Relaxed structures: Mg5ZnO6

In Mg5ZnO6, every Zn atom was replaced by Cu, Cd or Sn. Each began in the structure of Mg5ZnO6, and the atoms and the lattice relaxed within its symmetry.

Mg5CdO6 (Cm), relaxed in PBEsol:
{"group": "Cm", "cell": {"a": 10.596, "b": 3.545, "c": 7.547, "beta": 90.84}, "sites": [["Cd", "2a", 0.4694, 0.5, 0.3107], ["Mg", "2a", 0.0284, 0, 0.6971], ["Mg", "2a", 0.1402, 0.5, 0.9637], ["Mg", "2a", 0.1948, 0.5, 0.3605], ["Mg", "2a", 0.305, 0, 0.6464], ["Mg", "2a", 0.361, 0, 0.0236], ["O", "2a", 0.0345, 0.5, 0.1764], ["O", "2a", 0.1469, 0, 0.4808], ["O", "2a", 0.1945, 0, 0.8596], ["O", "2a", 0.2976, 0.5, 0.1298], ["O", "2a", 0.3545, 0.5, 0.547], ["O", "2a", 0.4731, 0, 0.8044]]}

Mg5CdO6 (Cm), held on the lattice of Mg5ZnO6, relaxed in PBEsol:
{"group": "Cm", "cell": {"a": 10.38, "b": 3.488, "c": 7.363, "beta": 90.5}, "sites": [["Cd", "2a", 0.4691, 0.5, 0.3114], ["Mg", "2a", 0.0284, 0, 0.6973], ["Mg", "2a", 0.1407, 0.5, 0.9617], ["Mg", "2a", 0.1944, 0.5, 0.3605], ["Mg", "2a", 0.3054, 0, 0.6467], ["Mg", "2a", 0.361, 0, 0.0241], ["O", "2a", 0.0347, 0.5, 0.176], ["O", "2a", 0.1476, 0, 0.4806], ["O", "2a", 0.1941, 0, 0.8604], ["O", "2a", 0.2976, 0.5, 0.1287], ["O", "2a", 0.3533, 0.5, 0.5493], ["O", "2a", 0.4735, 0, 0.8033]]}
